Computed properties of Cu2Ga2SSe3 (P3m1)

Cu2Ga2SSe3 was modelled from In2Ga2SSe3 (P3m1; itself made from GaSe by substitution) by replacing In by Cu.

Method
Structure relaxed by PBE+D3(BJ) in the program GPAW. Relaxed separately: LDA (our DFT code).

Computing times, on virtual CPUs of a shared Intel Xeon (Granite Rapids) server
Method | k-points | One run
PBE+D3(BJ) (GPAW) | 12×12×3 | not given
LDA (our DFT code) | 12×12×3 | 76 s on 1 CPU
HSEsol (our DFT code) | 7×7×2 | 3.4 min on 4 CPUs
One run is the wall time to compute the 8-atom cell from scratch, at fixed geometry with those k-points, plus any analysis of its bands, orbitals and charges, which differs between methods.

An atom moved by 0.8 Å as the cell relaxed, so its bonds may not be those that it was built with. The cell's proportions changed by 36% as it relaxed. A machine-learned potential finds that this structure, once disturbed, distorts and gains at least 170 meV per atom. The density of states is a broadened average over interpolated bands, and can be 20% or more from the value at the Fermi level itself. In a related crystal, the density of states at E_F still moved on a denser k-mesh. The formation energy's elemental references include the S8 molecule.

Structure
The crystal is trigonal (P3m1). Its primitive cell in POSCAR format:
Cu2Ga2SSe3
1.0
1.9678 3.4084 0
1.9678 -3.4084 0
0 0 -12.2218
S Ga Se Cu
1 2 3 2
Direct
0 0 0.083
0.6667 0.3333 0.1731
0 0 0.6851
0.6667 0.3333 0.5826
0 0 0.3472
0.6667 0.3333 0.852
0 0 0.8956
0.6667 0.3333 0.3815

Properties
Property | Method and value
Formation energy (eV/atom) | PBE+D3(BJ) gives −0.189, LDA gives −0.214
Volume per atom (Å³) | PBE+D3(BJ) gives 20.49, LDA gives 19.62
Density of states at E_F (states/eV per atom) | PBE+D3(BJ) gives 0.52, LDA gives 0.51

It has no band gap in PBE+D3(BJ), and the states at the Fermi level are mainly Se p and Cu d.